Relaxed structures: SrCaAu2Sn2

Films of SrCaAu2Sn2 with (11-20) faces were cut to different thicknesses. Each has the bulk's composition, and bare surfaces. The in-plane lattice was held at the bulk's, and all atoms relaxed.

The (11-20) surface of SrCaAu2Sn2 (P-3m1), 4.8 Å film, relaxed in PBEsol:
12
Lattice="7.4969 0 0 0 8.2736 0 0 0 15.3889" pbc="T T F"
Sn 2.455 1.073 6.137
Sn 5.041 7.2 6.137
Ca 3.748 4.137 6.209
Au 5.189 1.562 6.944
Au 2.308 6.711 6.944
Sr 0 4.137 7.071
Sr 0 0 8.317
Au 2.308 2.575 8.445
Au 5.189 5.699 8.445
Ca 3.748 0 9.18
Sn 5.041 3.063 9.252
Sn 2.455 5.21 9.252

The (11-20) surface of SrCaAu2Sn2 (P-3m1), 7.2 Å film, relaxed in PBEsol:
18
Lattice="7.4969 0 0 0 8.2736 0 0 0 17.7777" pbc="T T F"
Ca 3.748 4.137 6.172
Sn 2.227 1.362 6.285
Sn 5.269 6.912 6.285
Au 5.168 1.336 6.681
Au 2.329 6.938 6.681
Sr 0 4.137 6.786
Sr 0 0 8.889
Ca 3.748 0 8.889
Au 2.165 2.58 8.889
Sn 5.09 2.965 8.889
Sn 2.407 5.308 8.889
Au 5.332 5.694 8.889
Sr 0 4.137 10.991
Au 5.168 1.336 11.097
Au 2.329 6.938 11.097
Sn 2.227 1.362 11.493
Sn 5.269 6.912 11.493
Ca 3.748 4.137 11.605

The (11-20) surface of SrCaAu2Sn2 (P-3m1), 9.6 Å film, relaxed in PBEsol:
24
Lattice="7.4969 0 0 0 8.2736 0 0 0 20.1666" pbc="T T F"
Sn 2.289 1.351 6.254
Sn 5.208 6.922 6.254
Ca 3.748 4.137 6.415
Au 5.201 1.318 6.693
Sr 0 4.137 6.726
Au 2.296 6.955 6.693
Sr 0 0 8.755
Au 2.249 2.668 8.808
Au 5.248 5.606 8.808
Ca 3.748 0 8.909
Sn 5.347 2.835 8.917
Sn 2.15 5.439 8.917
Sn 2.15 1.302 11.25
Sn 5.347 6.972 11.25
Ca 3.748 4.137 11.258
Au 5.248 1.469 11.359
Sr 0 4.137 11.412
Au 2.249 6.804 11.359
Sr 0 0 13.44
Au 2.296 2.819 13.474
Au 5.201 5.455 13.474
Ca 3.748 0 13.752
Sn 5.208 2.786 13.912
Sn 2.289 5.488 13.912
